Relaxed structures: AuAlTi2O6

Hydrostatic pressure was applied to AuAlTi2O6. The atoms and the lattice relaxed at each pressure.

AuAlTi2O6 (Pmm2), at 5 GPa, relaxed in PBEsol (Quantum ESPRESSO):
{"group": "Pmm2", "cell": {"a": 3.327, "b": 8.679, "c": 3.842}, "sites": [["Al", "1b", 0, 0.5, 0.726], ["Au", "1a", 0, 0, 0.8948], ["O", "1c", 0.5, 0, 0.4559], ["O", "1d", 0.5, 0.5, 0.8578], ["O", "2g", 0, 0.3267, 0.4532], ["O", "2h", 0.5, 0.2003, 0.9636], ["Ti", "2h", 0.5, 0.2174, 0.4258]]}

AuAlTi2O6 (Pmm2), at 10 GPa, relaxed in PBEsol (Quantum ESPRESSO) (doubtful):
{"group": "Pmm2", "cell": {"a": 3.281, "b": 8.584, "c": 3.788}, "sites": [["Al", "1b", 0, 0.5, 0.7555], ["Au", "1a", 0, 0, 0.8833], ["O", "1c", 0.5, 0, 0.4391], ["O", "1d", 0.5, 0.5, 0.9015], ["O", "2g", 0, 0.3325, 0.4534], ["O", "2h", 0.5, 0.2017, 0.9493], ["Ti", "2h", 0.5, 0.2202, 0.4174]]}

AuAlTi2O6 (Pmm2), at 15 GPa, relaxed in PBEsol (Quantum ESPRESSO) (doubtful):
{"group": "Pmm2", "cell": {"a": 3.247, "b": 8.449, "c": 3.75}, "sites": [["Al", "1b", 0, 0.5, 0.7869], ["Au", "1a", 0, 0, 0.8708], ["O", "1c", 0.5, 0, 0.422], ["O", "1d", 0.5, 0.5, 0.9477], ["O", "2g", 0, 0.3378, 0.4587], ["O", "2h", 0.5, 0.2028, 0.9333], ["Ti", "2h", 0.5, 0.2239, 0.4041]]}
